Relaxed structures: Ga7AlSe6S2

In Ga7AlSe6S2, one S atom in 6 (next to 3 Ga) was replaced by Te or Bi. All runs used one cell of 48 atoms, in which the atoms and the lattice relaxed.

Ga7AlSe6S2 (P3m1), relaxed in r2SCAN+D3(BJ):
{"group": "P3m1", "cell": {"a": 3.709, "c": 31.933}, "sites": [["Al", "1a", 0, 0, 0.4535], ["Ga", "1a", 0, 0, 0.039], ["Ga", "1a", 0, 0, 0.5313], ["Ga", "1a", 0, 0, 0.963], ["Ga", "1b", "1/3", "2/3", 0.2168], ["Ga", "1b", "1/3", "2/3", 0.293], ["Ga", "1c", "2/3", "1/3", 0.7093], ["Ga", "1c", "2/3", "1/3", 0.7854], ["S", "1a", 0, 0, 0.3246], ["S", "1c", "2/3", "1/3", 0.4236], ["Se", "1a", 0, 0, 0.1801], ["Se", "1a", 0, 0, 0.6726], ["Se", "1a", 0, 0, 0.8223], ["Se", "1b", "1/3", "2/3", 0.0759], ["Se", "1b", "1/3", "2/3", 0.9263], ["Se", "1c", "2/3", "1/3", 0.5684]]}

Ga7AlSe6S2 (P3m1), relaxed in rVV10:
{"group": "P3m1", "cell": {"a": 3.792, "c": 31.844}, "sites": [["Al", "1a", 0, 0, 0.5475], ["Ga", "1a", 0, 0, 0.038], ["Ga", "1a", 0, 0, 0.4686], ["Ga", "1a", 0, 0, 0.9603], ["Ga", "1b", "1/3", "2/3", 0.7057], ["Ga", "1b", "1/3", "2/3", 0.7836], ["Ga", "1c", "2/3", "1/3", 0.2139], ["Ga", "1c", "2/3", "1/3", 0.2916], ["S", "1a", 0, 0, 0.6735], ["S", "1c", "2/3", "1/3", 0.5773], ["Se", "1a", 0, 0, 0.176], ["Se", "1a", 0, 0, 0.3293], ["Se", "1a", 0, 0, 0.8212], ["Se", "1b", "1/3", "2/3", 0.0757], ["Se", "1b", "1/3", "2/3", 0.9224], ["Se", "1c", "2/3", "1/3", 0.4305]]}

Ga7AlSe6S2 (P3m1), relaxed in r2SCAN+D4:
{"group": "P3m1", "cell": {"a": 3.711, "c": 32.053}, "sites": [["Al", "1a", 0, 0, 0.4537], ["Ga", "1a", 0, 0, 0.0389], ["Ga", "1a", 0, 0, 0.5312], ["Ga", "1a", 0, 0, 0.9631], ["Ga", "1b", "1/3", "2/3", 0.2168], ["Ga", "1b", "1/3", "2/3", 0.2927], ["Ga", "1c", "2/3", "1/3", 0.7095], ["Ga", "1c", "2/3", "1/3", 0.7853], ["S", "1a", 0, 0, 0.3242], ["S", "1c", "2/3", "1/3", 0.4239], ["Se", "1a", 0, 0, 0.1802], ["Se", "1a", 0, 0, 0.6729], ["Se", "1a", 0, 0, 0.8221], ["Se", "1b", "1/3", "2/3", 0.0756], ["Se", "1b", "1/3", "2/3", 0.9265], ["Se", "1c", "2/3", "1/3", 0.5682]]}

Ga7AlSe6S2 (P3m1), relaxed in HSE06+D3(BJ):
{"group": "P3m1", "cell": {"a": 3.682, "c": 31.164}, "sites": [["Al", "1a", 0, 0, 0.453], ["Ga", "1a", 0, 0, 0.0396], ["Ga", "1a", 0, 0, 0.5325], ["Ga", "1a", 0, 0, 0.9618], ["Ga", "1b", "1/3", "2/3", 0.2156], ["Ga", "1b", "1/3", "2/3", 0.2936], ["Ga", "1c", "2/3", "1/3", 0.7087], ["Ga", "1c", "2/3", "1/3", 0.7865], ["S", "1a", 0, 0, 0.3261], ["S", "1c", "2/3", "1/3", 0.4222], ["Se", "1a", 0, 0, 0.1778], ["Se", "1a", 0, 0, 0.6709], ["Se", "1a", 0, 0, 0.8244], ["Se", "1b", "1/3", "2/3", 0.0776], ["Se", "1b", "1/3", "2/3", 0.924], ["Se", "1c", "2/3", "1/3", 0.5707]]}

Te substituting for S (next to 3 Ga) in Ga7AlSe6S2 (P3m1), 1 in 6, relaxed in r2SCAN+D3(BJ):
{"group": "P31m", "cell": {"a": 6.456, "c": 32.201}, "sites": [["Al", "1a", 0, 0, 0.5424], ["Al", "2b", "1/3", "2/3", 0.5421], ["Ga", "1a", 0, 0, 0.0385], ["Ga", "1a", 0, 0, 0.4652], ["Ga", "1a", 0, 0, 0.9631], ["Ga", "2b", "1/3", "2/3", 0.0384], ["Ga", "2b", "1/3", "2/3", 0.4651], ["Ga", "2b", "1/3", "2/3", 0.963], ["Ga", "3c", 0, 0.3393, 0.7872], ["Ga", "3c", 0, 0.3524, 0.7118], ["Ga", "3c", 0, 0.6667, 0.2138], ["Ga", "3c", 0, 0.6667, 0.2892], ["S", "2b", "1/3", "2/3", 0.6794], ["S", "3c", 0, 0.6656, 0.5717], ["Se", "1a", 0, 0, 0.1775], ["Se", "1a", 0, 0, 0.3254], ["Se", "1a", 0, 0, 0.8213], ["Se", "2b", "1/3", "2/3", 0.1775], ["Se", "2b", "1/3", "2/3", 0.3254], ["Se", "2b", "1/3", "2/3", 0.8244], ["Se", "3c", 0, 0.3331, 0.9267], ["Se", "3c", 0, 0.3334, 0.0746], ["Se", "3c", 0, 0.667, 0.4286], ["Te", "1a", 0, 0, 0.6706]]}

Te substituting for S (next to 3 Ga) in Ga7AlSe6S2 (P3m1), 1 in 6, relaxed in rVV10:
{"group": "P31m", "cell": {"a": 6.601, "c": 32.112}, "sites": [["Al", "1a", 0, 0, 0.4567], ["Al", "2b", "1/3", "2/3", 0.4568], ["Ga", "1a", 0, 0, 0.0376], ["Ga", "1a", 0, 0, 0.535], ["Ga", "1a", 0, 0, 0.9605], ["Ga", "2b", "1/3", "2/3", 0.0377], ["Ga", "2b", "1/3", "2/3", 0.535], ["Ga", "2b", "1/3", "2/3", 0.9606], ["Ga", "3c", 0, 0.3333, 0.7098], ["Ga", "3c", 0, 0.3333, 0.7869], ["Ga", "3c", 0, 0.6479, 0.2896], ["Ga", "3c", 0, 0.6607, 0.2125], ["S", "2b", "1/3", "2/3", 0.3226], ["S", "3c", 0, 0.3346, 0.4274], ["Se", "1a", 0, 0, 0.1775], ["Se", "1a", 0, 0, 0.6727], ["Se", "1a", 0, 0, 0.8242], ["Se", "2b", "1/3", "2/3", 0.1743], ["Se", "2b", "1/3", "2/3", 0.6727], ["Se", "2b", "1/3", "2/3", 0.8242], ["Se", "3c", 0, 0.3332, 0.5725], ["Se", "3c", 0, 0.6666, 0.9234], ["Se", "3c", 0, 0.667, 0.0749], ["Te", "1a", 0, 0, 0.3316]]}

Te substituting for S (next to 3 Ga) in Ga7AlSe6S2 (P3m1), 1 in 6, relaxed in r2SCAN+D4:
{"group": "P31m", "cell": {"a": 6.461, "c": 32.332}, "sites": [["Al", "1a", 0, 0, 0.542], ["Al", "2b", "1/3", "2/3", 0.5419], ["Ga", "1a", 0, 0, 0.0384], ["Ga", "1a", 0, 0, 0.4652], ["Ga", "1a", 0, 0, 0.9632], ["Ga", "2b", "1/3", "2/3", 0.0383], ["Ga", "2b", "1/3", "2/3", 0.4651], ["Ga", "2b", "1/3", "2/3", 0.9631], ["Ga", "3c", 0, 0.339, 0.7872], ["Ga", "3c", 0, 0.352, 0.7121], ["Ga", "3c", 0, 0.6667, 0.2138], ["Ga", "3c", 0, 0.6667, 0.289], ["S", "2b", "1/3", "2/3", 0.6799], ["S", "3c", 0, 0.6657, 0.5713], ["Se", "1a", 0, 0, 0.1777], ["Se", "1a", 0, 0, 0.325], ["Se", "1a", 0, 0, 0.8213], ["Se", "2b", "1/3", "2/3", 0.1777], ["Se", "2b", "1/3", "2/3", 0.325], ["Se", "2b", "1/3", "2/3", 0.8242], ["Se", "3c", 0, 0.3331, 0.927], ["Se", "3c", 0, 0.3334, 0.0744], ["Se", "3c", 0, 0.6669, 0.4287], ["Te", "1a", 0, 0, 0.6709]]}

Te substituting for S (next to 3 Ga) in Ga7AlSe6S2 (P3m1), 1 in 6, relaxed in HSE06+D3(BJ):
{"group": "P31m", "cell": {"a": 6.409, "c": 31.371}, "sites": [["Al", "1a", 0, 0, 0.5437], ["Al", "2b", "1/3", "2/3", 0.5433], ["Ga", "1a", 0, 0, 0.0396], ["Ga", "1a", 0, 0, 0.4646], ["Ga", "1a", 0, 0, 0.9623], ["Ga", "2b", "1/3", "2/3", 0.0395], ["Ga", "2b", "1/3", "2/3", 0.4643], ["Ga", "2b", "1/3", "2/3", 0.9621], ["Ga", "3c", 0, 0.3333, 0.2901], ["Ga", "3c", 0, 0.3334, 0.2127], ["Ga", "3c", 0, 0.6457, 0.7105], ["Ga", "3c", 0, 0.6595, 0.7879], ["S", "2b", "1/3", "2/3", 0.6768], ["S", "3c", 0, 0.3349, 0.5738], ["Se", "1a", 0, 0, 0.1753], ["Se", "1a", 0, 0, 0.3273], ["Se", "1a", 0, 0, 0.8226], ["Se", "2b", "1/3", "2/3", 0.1753], ["Se", "2b", "1/3", "2/3", 0.3273], ["Se", "2b", "1/3", "2/3", 0.8264], ["Se", "3c", 0, 0.3329, 0.4268], ["Se", "3c", 0, 0.6665, 0.0768], ["Se", "3c", 0, 0.6671, 0.9248], ["Te", "1a", 0, 0, 0.6691]]}

Bi substituting for S (next to 3 Ga) in Ga7AlSe6S2 (P3m1), 1 in 6, relaxed in r2SCAN+D3(BJ):
{"group": "P31m", "cell": {"a": 6.494, "c": 31.756}, "sites": [["Al", "1a", 0, 0, 0.5452], ["Al", "2b", "1/3", "2/3", 0.545], ["Bi", "1a", 0, 0, 0.6667], ["Ga", "1a", 0, 0, 0.0375], ["Ga", "1a", 0, 0, 0.4669], ["Ga", "1a", 0, 0, 0.961], ["Ga", "2b", "1/3", "2/3", 0.0375], ["Ga", "2b", "1/3", "2/3", 0.4667], ["Ga", "2b", "1/3", "2/3", 0.961], ["Ga", "3c", 0, 0.3376, 0.7865], ["Ga", "3c", 0, 0.3485, 0.7096], ["Ga", "3c", 0, 0.6667, 0.29], ["Ga", "3c", 0, 0.6667, 0.2135], ["S", "2b", "1/3", "2/3", 0.6804], ["S", "3c", 0, 0.6656, 0.5742], ["Se", "1a", 0, 0, 0.177], ["Se", "1a", 0, 0, 0.3263], ["Se", "1a", 0, 0, 0.8214], ["Se", "2b", "1/3", "2/3", 0.1771], ["Se", "2b", "1/3", "2/3", 0.3263], ["Se", "2b", "1/3", "2/3", 0.8238], ["Se", "3c", 0, 0.3333, 0.9247], ["Se", "3c", 0, 0.3333, 0.0739], ["Se", "3c", 0, 0.6669, 0.4301]]}

Bi substituting for S (next to 3 Ga) in Ga7AlSe6S2 (P3m1), 1 in 6, relaxed in rVV10:
{"group": "P31m", "cell": {"a": 6.64, "c": 31.753}, "sites": [["Al", "1a", 0, 0, 0.4546], ["Al", "2b", "1/3", "2/3", 0.4548], ["Bi", "1a", 0, 0, 0.3358], ["Ga", "1a", 0, 0, 0.0393], ["Ga", "1a", 0, 0, 0.5338], ["Ga", "1a", 0, 0, 0.9612], ["Ga", "2b", "1/3", "2/3", 0.0393], ["Ga", "2b", "1/3", "2/3", 0.534], ["Ga", "2b", "1/3", "2/3", 0.9612], ["Ga", "3c", 0, 0.3333, 0.7872], ["Ga", "3c", 0, 0.3333, 0.7092], ["Ga", "3c", 0, 0.6535, 0.2914], ["Ga", "3c", 0, 0.662, 0.2128], ["S", "2b", "1/3", "2/3", 0.3207], ["S", "3c", 0, 0.335, 0.4259], ["Se", "1a", 0, 0, 0.177], ["Se", "1a", 0, 0, 0.672], ["Se", "1a", 0, 0, 0.8245], ["Se", "2b", "1/3", "2/3", 0.1744], ["Se", "2b", "1/3", "2/3", 0.672], ["Se", "2b", "1/3", "2/3", 0.8245], ["Se", "3c", 0, 0.333, 0.5716], ["Se", "3c", 0, 0.6667, 0.9239], ["Se", "3c", 0, 0.6667, 0.0765]]}

Bi substituting for S (next to 3 Ga) in Ga7AlSe6S2 (P3m1), 1 in 6, relaxed in r2SCAN+D4:
{"group": "P31m", "cell": {"a": 6.498, "c": 31.878}, "sites": [["Al", "1a", 0, 0, 0.5451], ["Al", "2b", "1/3", "2/3", 0.5449], ["Bi", "1a", 0, 0, 0.6669], ["Ga", "1a", 0, 0, 0.0372], ["Ga", "1a", 0, 0, 0.4671], ["Ga", "1a", 0, 0, 0.9609], ["Ga", "2b", "1/3", "2/3", 0.0372], ["Ga", "2b", "1/3", "2/3", 0.4669], ["Ga", "2b", "1/3", "2/3", 0.9609], ["Ga", "3c", 0, 0.3373, 0.7865], ["Ga", "3c", 0, 0.3481, 0.7098], ["Ga", "3c", 0, 0.6667, 0.2137], ["Ga", "3c", 0, 0.6667, 0.2899], ["S", "2b", "1/3", "2/3", 0.6809], ["S", "3c", 0, 0.6657, 0.574], ["Se", "1a", 0, 0, 0.1774], ["Se", "1a", 0, 0, 0.3261], ["Se", "1a", 0, 0, 0.8212], ["Se", "2b", "1/3", "2/3", 0.1774], ["Se", "2b", "1/3", "2/3", 0.3261], ["Se", "2b", "1/3", "2/3", 0.8235], ["Se", "3c", 0, 0.3333, 0.0734], ["Se", "3c", 0, 0.3334, 0.9247], ["Se", "3c", 0, 0.6668, 0.4304]]}
